Relaxed structures: Si3N4

In Si3N4, one N atom in 16 was replaced by C, O or S. All runs used one cell of 28 atoms, in which the atoms and the lattice relaxed.

C substituting for N in Si3N4 (I-43d), 1 in 16, spin-polarized, relaxed in PBE (GPAW):
{"group": "R3", "cell": {"a": 9.287, "c": 11.203}, "sites": [["C", "3a", 0, 0, 0.7791], ["N", "3a", 0, 0, 0.0252], ["N", "3a", 0, 0, 0.283], ["N", "3a", 0, 0, 0.5374], ["N", "9b", 0.1423, 0.7931, 0.3223], ["N", "9b", 0.1445, 0.3508, 0.5736], ["N", "9b", 0.1453, 0.3549, 0.0729], ["N", "9b", 0.1474, 0.7881, 0.8224], ["Si", "9b", 0.1603, 0.7079, 0.458], ["Si", "9b", 0.1654, 0.4582, 0.7074], ["Si", "9b", 0.1666, 0.4569, 0.2102], ["Si", "9b", 0.1691, 0.7093, 0.9583]]}

O substituting for N in Si3N4 (I-43d), 1 in 16, relaxed in PBE (GPAW):
{"group": "R3", "cell": {"a": 9.247, "c": 11.277}, "sites": [["N", "3a", 0, 0, 0.0295], ["N", "3a", 0, 0, 0.2839], ["N", "3a", 0, 0, 0.5354], ["N", "9b", 0.1447, 0.7911, 0.3215], ["N", "9b", 0.1453, 0.3546, 0.0726], ["N", "9b", 0.1457, 0.3548, 0.5726], ["N", "9b", 0.146, 0.7906, 0.8228], ["O", "3a", 0, 0, 0.7838], ["Si", "9b", 0.1593, 0.7094, 0.4578], ["Si", "9b", 0.1662, 0.4586, 0.7083], ["Si", "9b", 0.1667, 0.4587, 0.2083], ["Si", "9b", 0.1681, 0.7085, 0.9586]]}

S substituting for N in Si3N4 (I-43d), 1 in 16, relaxed in PBE (GPAW):
{"group": "R3", "cell": {"a": 9.384, "c": 11.348}, "sites": [["N", "3a", 0, 0, 0.0298], ["N", "3a", 0, 0, 0.2816], ["N", "3a", 0, 0, 0.5271], ["N", "9b", 0.1365, 0.7935, 0.3206], ["N", "9b", 0.1396, 0.3449, 0.5761], ["N", "9b", 0.1438, 0.3542, 0.0726], ["N", "9b", 0.1488, 0.7869, 0.8232], ["S", "3a", 0, 0, 0.773], ["Si", "9b", 0.1356, 0.7163, 0.4606], ["Si", "9b", 0.1664, 0.4592, 0.7078], ["Si", "9b", 0.1719, 0.4581, 0.2096], ["Si", "9b", 0.1753, 0.7131, 0.9588]]}
